Relaxed structures: KNbO3

Shear strain was applied to KNbO3 between [001] and [110]. The strain is the decrease of the right angle between them, in hundredths of a radian. Only the atoms relaxed in the strained cells.

KNbO3 (Pm-3m), +0.75% shear strain between [001] and [110], relaxed in PBEsol (Quantum ESPRESSO):
{"group": "C2/m", "cell": {"a": 5.634, "b": 5.634, "c": 3.984, "beta": 90.43}, "sites": [["K", "2d", 0, 0.5, 0.5], ["Nb", "2a", 0, 0, 0], ["O", "2c", 0, 0, 0.5], ["O", "4e", 0.25, 0.25, 0]]}

KNbO3 (Pm-3m), +1.5% shear strain between [001] and [110], relaxed in PBEsol (Quantum ESPRESSO):
{"group": "C2/m", "cell": {"a": 5.634, "b": 5.634, "c": 3.984, "beta": 90.86}, "sites": [["K", "2d", 0, 0.5, 0.5], ["Nb", "2a", 0, 0, 0], ["O", "2c", 0, 0, 0.5], ["O", "4e", 0.25, 0.25, 0]]}

KNbO3 (Pm-3m), +2.25% shear strain between [001] and [110], relaxed in PBEsol (Quantum ESPRESSO):
{"group": "C2/m", "cell": {"a": 5.634, "b": 5.634, "c": 3.984, "beta": 91.29}, "sites": [["K", "2d", 0, 0.5, 0.5], ["Nb", "2a", 0, 0, 0], ["O", "2c", 0, 0, 0.5], ["O", "4e", 0.25, 0.25, 0]]}
